Crystal record: TaNi3GeSi3 (Pm)

TaNi3GeSi3 was built from TiNi3GeSi3 (Pm; itself made from NiSi by substitution) by replacing Ti by Ta.

The geometry is from PBEsol (VASP, 500 eV cutoff) under symmetry constraints. Values from the machine-learned potential MACE-MPA-0 follow a separate relaxation.

Computing times, on virtual CPUs of a shared server
Method | k-points | One run
PBEsol (VASP) | 6×12×5 | 2.4 min on 2 CPUs
r2SCAN (VASP) | 6×12×5 | 2.4 min on 6 CPUs
MACE-MPA-0 | n/a | under 1 s on 1 CPU
One run is the wall time to compute the 8-atom cell from scratch, at fixed geometry with those k-points, plus any analysis of its bands, orbitals and charges, which differs between methods.

The density of states is a broadened average over interpolated bands, and can be 20% or more from the value at the Fermi level itself. The properties listed below are for a state with no moment on Ni.

The crystal is monoclinic (Pm). Its primitive cell in fractional coordinates:
a, b, c = 5.662, 2.901, 6.432 Å; α, β, γ = 90°, 88.59°, 90°
Si 0.7955 0.5 0.5302
Si 0.1754 0 0.4335
Si 0.6994 0 0.1097
Ta 0.9935 0 0.8109
Ni 0.4925 0 0.6637
Ni 0.4817 0.5 0.3114
Ni 0.009 0.5 0.1942
Ge 0.3528 0.5 0.9465

Method | Formation energy (eV/atom) | Volume per atom (Å³) | Bulk modulus (GPa) | Density of states at E_F (states/eV per atom)
PBEsol | −0.358 | 13.20 | n/a | 0.42
MACE-MPA-0 | −0.304 | 13.66 | 148 | n/a

It has no band gap in PBEsol, and the states at the Fermi level are mainly Ni d and Ta d.

At 0 K, MACE-MPA-0 finds it unstable, with imaginary vibration in a supercell of 32 atoms (down to 52i cm⁻¹).